Tetragonal Al5P2Sb3 from first principles

The starting structure is that of AlSb (F-43m), with 2/5 of the Sb replaced by P in one ordered arrangement.

Method
Our DFT code relaxed the cell in r2SCAN, with our DFT code's soft PAW datasets, plane waves to 500 eV, Gaussian smearing of 0.02 eV. That geometry also served for the hybrid HSE06 (VASP).

Computing times, on virtual CPUs of a shared AMD EPYC server
Method | k-points | One run
r2SCAN (our DFT code) | 6×6×6 | 68 s on 1 CPU
r2SCAN+D4 (VASP) | 6×6×6 | not given
TASK (VASP) | 6×6×6 | not given
HISS (our DFT code) | 3×3×3 | 63 s on 1 CPU
HSE06 (VASP) | 3×3×3 | not given
One run is the wall time to compute the 10-atom cell from scratch, at fixed geometry with those k-points, plus any analysis of its bands, orbitals and charges, which differs between methods.

Spin-orbit coupling is left out of the properties listed below, though the crystal holds Sb. The formation energy's elemental references include orthorhombic P. For the thermal conductivity, force constants were fitted to randomly displaced supercells, with k-meshes of their own, for the phonons' Boltzmann equation with three-phonon, four-phonon and isotope scattering. The crystal is perfect, ordered and at its 0 K volume, and conduction and scattering by electrons are left out. With r2SCAN or PBEsol, half of about 90 measured crystals came within a fifth and nine in ten within a factor of 2, not counting the softest and most anharmonic, for which no value is given. A random alloy can conduct several times less than an ordered one, and tens of times less if its masses differ widely. A learned potential lacks long-range dipole forces, and is typically 10 to 25% from DFT.

Properties
Property | r2SCAN | HSE06
Band gap (eV) | 1.04 | 1.35
Formation energy (eV/atom) | −0.388 | n/a
Volume per atom (Å³) | 25.58 | n/a
Mean lattice thermal conductivity at 300 K (W/(m K)) | 30.1 | n/a

In r2SCAN the gap is direct; the valence edge is mainly Sb p; the conduction edge is mainly Al p and P s. PBEsol in our DFT code disagrees on the band gap, giving 0.62 eV. Local-orbital LDA in the program SIESTA disagrees on the band gap, giving 0.66 eV.

Stability
At 0 K, r2SCAN finds no imaginary vibration at the zone centre.

Structure
The crystal is tetragonal (I-4m2). Its primitive cell in POSCAR format:
Al5P2Sb3
1.0
0 -4.1665 0
-4.1665 0 0
2.0832 -2.0832 -14.7358
Al P Sb
5 2 3
Direct
0.6088 0.3912 0.7823
0 0 0
0.3912 0.6088 0.2177
0.8043 0.1957 0.3914
0.1957 0.8043 0.6086
0.8478 0.6522 0.3045
0.6522 0.8478 0.6955
0.0544 0.4456 0.8912
0.4456 0.0544 0.1088
0.25 0.25 0.5